Relaxed structures: GeSc2Se2Te2

A uniaxial stress strained GeSc2Se2Te2 along [010]. Positive strain is tensile. Indices refer to the conventional cell of the ordered crystal (Imm2). The atoms and the rest of the lattice relaxed, so that the only stress is the imposed one.

GeSc2Se2Te2 (Imm2), -1% uniaxial strain along [010], relaxed in PBEsol (GPAW):
{"group": "Imm2", "cell": {"a": 5.601, "b": 5.633, "c": 11.136}, "sites": [["Ge", "2a", 0, 0, 0.0142], ["Sc", "2a", 0, 0, 0.4879], ["Sc", "2b", 0, 0.5, 0.7415], ["Se", "2a", 0, 0, 0.2535], ["Se", "2b", 0, 0.5, 0.5026], ["Te", "2a", 0, 0, 0.7473], ["Te", "2b", 0, 0.5, 0.003]]}

GeSc2Se2Te2 (Imm2), -0.5% uniaxial strain along [010], relaxed in PBEsol (GPAW):
{"group": "Imm2", "cell": {"a": 5.598, "b": 5.661, "c": 11.13}, "sites": [["Ge", "2a", 0, 0, 0.0133], ["Sc", "2a", 0, 0, 0.4879], ["Sc", "2b", 0, 0.5, 0.7418], ["Se", "2a", 0, 0, 0.2536], ["Se", "2b", 0, 0.5, 0.5028], ["Te", "2a", 0, 0, 0.7473], ["Te", "2b", 0, 0.5, 0.0033]]}

GeSc2Se2Te2 (Imm2), +0.5% uniaxial strain along [010], relaxed in PBEsol (GPAW):
{"group": "Imm2", "cell": {"a": 5.592, "b": 5.718, "c": 11.119}, "sites": [["Ge", "2a", 0, 0, 0.0117], ["Sc", "2a", 0, 0, 0.488], ["Sc", "2b", 0, 0.5, 0.7421], ["Se", "2a", 0, 0, 0.2537], ["Se", "2b", 0, 0.5, 0.5033], ["Te", "2a", 0, 0, 0.7474], ["Te", "2b", 0, 0.5, 0.0038]]}

GeSc2Se2Te2 (Imm2), +1% uniaxial strain along [010], relaxed in PBEsol (GPAW):
{"group": "Imm2", "cell": {"a": 5.589, "b": 5.747, "c": 11.115}, "sites": [["Ge", "2a", 0, 0, 0.0111], ["Sc", "2a", 0, 0, 0.488], ["Sc", "2b", 0, 0.5, 0.7423], ["Se", "2a", 0, 0, 0.2538], ["Se", "2b", 0, 0.5, 0.5035], ["Te", "2a", 0, 0, 0.7474], ["Te", "2b", 0, 0.5, 0.004]]}

GeSc2Se2Te2 (Imm2), +1% uniaxial strain along [010], other dimensions held, relaxed in PBEsol (GPAW):
{"group": "Imm2", "cell": {"a": 5.595, "b": 5.747, "c": 11.124}, "sites": [["Ge", "2a", 0, 0, 0.0113], ["Sc", "2a", 0, 0, 0.488], ["Sc", "2b", 0, 0.5, 0.7422], ["Se", "2a", 0, 0, 0.2538], ["Se", "2b", 0, 0.5, 0.5036], ["Te", "2a", 0, 0, 0.7473], ["Te", "2b", 0, 0.5, 0.0038]]}
